Relaxed structures: SrCa5Ir2O12

In SrCa5Ir2O12, every Sr atom was replaced by Mg or Ba. Each began in the structure of SrCa5Ir2O12, and the atoms and the lattice relaxed within its symmetry.

SrCa5Ir2O12 (P1), spin-polarized, relaxed in PBEsol (Quantum ESPRESSO):
20
Lattice="4.6897 2.7363 3.6484 -4.6959 2.726 3.6641 -0.012 -5.4298 3.6319" pbc="T T T"
O -1.01 -1.192 4.39
O 1.615 -0.19 4.417
O -0.626 1.58 4.508
O 1.007 -4.235 4.712
O -4.11 1.256 4.795
O 3.114 2.885 4.765
Ca 2.364 -2.361 5.052
Ca -3.251 -0.839 5.08
Ca 0.856 3.249 5.088
Ir 0.01 0.039 5.499
Sr -0.885 -3.225 5.856
Ca 3.214 0.873 5.882
Ca -2.372 2.38 5.909
O -3.23 -2.937 6.08
O 4.071 -1.237 6.154
O -0.995 4.206 6.153
O 0.668 -1.466 6.537
O -1.619 0.229 6.556
O 1.023 1.324 6.557
Ir -0.023 5.434 7.294

Ca5MgIr2O12 (P1), spin-polarized, relaxed in PBEsol (Quantum ESPRESSO):
20
Lattice="4.626 2.6387 3.5911 -4.6085 2.6456 3.5635 0.0147 -5.3125 3.5981" pbc="T T T"
Ir 0.044 -5.27 3.624
O -0.616 1.427 4.198
O 1.629 -0.245 4.324
O -0.978 -1.433 4.362
O -4.025 1.222 4.715
O 0.897 -4.035 4.835
O 3.123 2.976 4.774
Ca -3.141 -0.873 4.95
Ca 2.326 -2.323 4.994
Ca 0.879 3.157 4.959
Ir -0.015 -0.05 5.332
Ca -2.298 2.317 5.728
Mg -0.809 -3.198 5.814
Ca 3.198 0.847 5.769
O 4.089 -1.23 6.029
O -0.916 4.091 6.045
O -2.948 -2.858 6.121
O 0.534 -1.571 6.413
O -1.619 0.212 6.381
O 0.968 1.257 6.383

BaCa5Ir2O12 (P1), spin-polarized, relaxed in PBEsol (Quantum ESPRESSO):
20
Lattice="4.7182 2.8011 3.6867 -4.7248 2.7722 3.7167 -0.0283 -5.4808 3.6329" pbc="T T T"
O -1.01 -1.069 4.407
O 1.611 -0.137 4.463
O 1.046 -4.333 4.637
O -0.634 1.675 4.668
O -4.135 1.277 4.827
O 3.116 2.872 4.77
Ca 2.386 -2.361 5.071
Ca -3.29 -0.815 5.129
Ca 0.852 3.314 5.165
Ir 0.023 0.097 5.578
Ba -0.904 -3.254 5.893
Ca 3.223 0.907 5.943
O -3.361 -2.955 6.037
Ca -2.4 2.431 5.999
O 4.054 -1.222 6.204
O -1.03 4.283 6.22
O 0.719 -1.398 6.598
O -1.615 0.255 6.64
O 1.056 1.374 6.643
Ir -0.044 5.51 7.357
